Crystal record: NiClI (R3m)

The starting structure is that of NiCl2 (R-3m), with 1/2 of the Cl replaced by I in one ordered arrangement.

PBE+D3(BJ): plane-wave DFT (GPAW), gave the structure
HSE06: hybrid DFT (VASP), at the PBE+D3(BJ) geometry
LDA (VWN)+U: all-electron DFT (FLEUR; U = 7 eV on Ni 3d (fully localised limit, J = 0)), at the PBE+D3(BJ) geometry

Computing times, on virtual CPUs of a shared server
Method | k-points | One run
PBE+D3(BJ) (GPAW) | 9×9×9 | 82 s on 8 CPUs
LDA (VWN)+U (FLEUR) | 9×9×9 | not given
r2SCAN+rVV10 (VASP) | 9×9×9 | not given
HSE06 (VASP) | 5×5×5 | not given
One run is the wall time to compute the 3-atom cell from scratch, at fixed geometry with those k-points, plus any analysis of its bands, orbitals and charges, which differs between methods.

The HSE06 k-mesh misses a band edge, which was reached by a step of 0.12 eV along the PBE+D3(BJ) bands. Spin-orbit coupling is left out of the properties listed below, though the crystal holds I. The formation energy's elemental references include the I2 molecule. Bulk NiClI was computed with parallel spins. At its relaxed geometry under PBE+D3(BJ), the lower of two antiparallel starts ends within 15 meV per magnetic atom, so the true order is left open.

Band gap (eV): PBE+D3(BJ) gives 0.08, HSE06 gives 2.03, LDA (VWN)+U gives 1.19
Formation energy (eV/atom): PBE+D3(BJ) gives −0.523
Spin moment per atom (μB): PBE+D3(BJ) gives 0.67, HSE06 gives 0.67, LDA (VWN)+U gives 0.67
Volume per atom (Å³): PBE+D3(BJ) gives 23.92

The PBE+D3(BJ) gap is so narrow that the bands may be crossed or inverted. Local-orbital LDA in the program SIESTA disagrees on the volume per atom, giving 22.08 Å³.

At 0 K, PBE+D3(BJ) in the program VASP finds no imaginary vibration at the zone centre.

The crystal is trigonal (R3m). Its primitive cell in POSCAR format:
NiClI
1.0
1.8562 3.215 0
-1.8562 3.215 0
0 -2.1434 6.0123
Cl Ni I
1 1 1
Direct
0.2584 0.2584 0.7751
0.9937 0.9937 0.9812
0.7479 0.7479 0.2437